Relaxed structures: ZrSnPtSe6

In ZrSnPtSe6, every Sn atom was replaced by Ti, Mo or Hf. Each began in the structure of ZrSnPtSe6, and the atoms and the lattice relaxed within its symmetry.

ZrTiPtSe6 (R3), held on the lattice of ZrSnPtSe6, relaxed in rev-vdW-DF2 (VASP):
{"group": "R3", "cell": {"a": 6.516, "c": 18.218}, "sites": [["Pt", "3a", 0, 0, 0.0002], ["Se", "9b", 0.0021, 0.3521, 0.7484], ["Se", "9b", 0.0034, 0.6515, 0.5849], ["Ti", "3a", 0, 0, 0.3333], ["Zr", "3a", 0, 0, 0.6665]]}
